Tetragonal IrSnPb from first principles

This crystal was built from IrSn2 (Fm-3m) by making a 1 + 1 superlattice of Sn and Pb (001) planes.

How was it computed?
We optimised the atoms and lattice with plane-wave r2SCAN in VASP, keeping the symmetry. We then ran the hybrid HSE06 (VASP) on the result. For comparison we relaxed it with the machine-learned potential PET-OMAD-S and mBEEF (VASP).

Computing times, on virtual CPUs of a shared AMD EPYC server
Method | k-points | One run
r2SCAN (VASP) | 8×8×6 | 2.7 min on 1 CPU
rSCAN (VASP) | 8×8×6 | 2.5 min on 1 CPU
mBEEF (VASP) | 8×8×6 | 4 min on 1 CPU
HSE06 (VASP) | 8×8×6 | 20 min on 16 CPUs
PET-OMAD-S | n/a | under 1 s on 1 CPU
One run is the wall time to compute the 6-atom cell from scratch, at fixed geometry with those k-points, plus any analysis of its bands, orbitals and charges, which differs between methods. HSE06 (VASP) takes its exact exchange from every second k-point along each axis.

Optical values are for the mean permittivity over polarisations, from direct transitions, broadened by 0.1 eV or more, and lack excitons, local fields and phonons. They have a k-mesh of their own (14×14×12), which can leave them a few per cent off. Free electrons have Gaussian fillings of 0.2 eV here, and an assumed damping of 0.1 eV. In tests on known metals, the reflectance of orange or red light was typically 5 points off, but up to 30 in coloured ones such as copper and gold. In tests on known crystals, the index and extinction at 193 nm were typically 0.1 off, and at times 0.6. HSE06 tends to make a metal's bands too wide and its moments too large, so a GGA is often nearer to measurement. mBEEF is a meta-GGA that was fitted to molecules, solids and adsorption together. The density of states is a broadened average over interpolated bands, and can be 20% or more from the value at the Fermi level itself. The k-mesh alone can make changes of about 3% in the density of states, so its trend here is hardly resolved.

Where are the atoms?
The crystal is tetragonal (P4/nmm). Its primitive cell in extended XYZ format, in Å:
6
Lattice="4.5983 0 0 0 4.5983 0 0 0 6.5492" pbc="T T T"
Pb 2.299 0 1.637
Pb 0 2.299 1.637
Sn 0 2.299 4.912
Sn 2.299 0 4.912
Ir 0 0 6.37
Ir 2.299 2.299 3.454

What is known of its stability?
At 0 K, PET-OMAD-S finds no imaginary vibration in a supercell of 48 atoms.

What does the calculation predict?
Property | Method and value
Formation energy (eV/atom) | r2SCAN gives −0.129, PET-OMAD-S gives −0.066, mBEEF gives −0.148
Volume per atom (Å³) | r2SCAN gives 23.08, PET-OMAD-S gives 22.62, mBEEF gives 22.39
Reflectance at 589 nm (%) | r2SCAN gives 58.7, mBEEF gives 57.6
Refractive index at 589 nm | r2SCAN gives 2.91, mBEEF gives 2.80
Extinction coefficient at 193 nm | r2SCAN gives 2.27, mBEEF gives 2.40
Bulk modulus (GPa) | PET-OMAD-S gives 100
Density of states within 0.4 eV of E_F (states/eV per atom) | r2SCAN gives 0.41, HSE06 gives 0.35, mBEEF gives 0.41

It has no band gap in r2SCAN. It has none in HSE06 either.